Relaxed structures: Ga2AlInO6

In Ga2AlInO6, one Ga atom in 6 (4-fold site) was replaced by Si or Zn. All runs used one cell of 30 atoms, in which the atoms and the lattice relaxed.

Si substituting for Ga (4-fold site) in Ga2AlInO6 (Cm), 1 in 6, relaxed in PBE:
30
Lattice="1.3463 -3.133 -5.7827 -5.0494 1.5744 -5.8906 6.3973 4.7095 0.0987" pbc="T T T"
O 2.197 1.549 -10.076
Ga -2.193 0.07 -9.873
O -0.127 0.001 -9.223
O -2.322 1.561 -8.457
O 4.025 3.129 -8.092
In -0.226 1.592 -7.673
In -0.213 -1.561 -7.636
O 1.964 1.747 -7.198
O 1.98 4.546 -7.166
Ga 2.842 0.032 -6.98
Ga -3.551 1.555 -7.005
Si 2.833 3.14 -6.927
O -0.526 0.034 -6.274
O -0.63 3.154 -6.288
O 5.92 1.546 -6.178
O 3.215 3.132 -5.304
O 3.177 0.036 -5.148
O -3.284 1.568 -5.139
Al -0.034 0.019 -4.582
Al -0.073 3.14 -4.605
Al 6.395 1.566 -4.479
O 0.838 -1.551 -4.262
O 0.845 1.594 -4.326
Ga 2.853 1.568 -3.999
Ga 2.869 4.668 -3.998
O -1.47 0.008 -3.456
O 4.954 1.575 -3.366
O 2.74 3.152 -2.66
In 4.85 3.126 -1.797
O 0.562 1.567 -1.452

Zn substituting for Ga (4-fold site) in Ga2AlInO6 (Cm), 1 in 6, spin-polarized, relaxed in PBE:
30
Lattice="1.3931 -3.146 -5.808 -4.9914 1.5725 -5.8577 6.3841 4.7179 0.0505" pbc="T T T"
O 2.274 1.577 -10.13
Ga -2.07 -0.021 -9.865
O -0.008 0.005 -9.248
O 4.191 3.147 -8.476
O -2.217 1.581 -8.439
In -0.16 -1.574 -7.677
In -0.146 1.57 -7.664
O 1.943 1.527 -7.303
O 1.934 4.761 -7.303
Ga 2.888 -0.009 -6.955
Ga -3.495 1.581 -7.044
Zn 2.939 3.146 -6.968
O -0.534 -0.009 -6.286
O -0.521 3.141 -6.281
O 5.846 1.584 -6.227
O -3.141 1.571 -5.227
O 3.217 -0.004 -5.126
O 3.201 3.149 -5.075
Al -0.005 -0.003 -4.597
Al 0.002 3.14 -4.593
Al 6.369 1.579 -4.536
O 0.884 -1.574 -4.314
O 0.883 1.567 -4.321
Ga 2.892 1.564 -3.969
Ga 2.908 4.746 -3.987
O -1.405 -0.009 -3.44
O 4.969 1.575 -3.38
O 2.768 3.134 -2.543
In 4.834 3.147 -1.798
O 0.549 1.575 -1.457
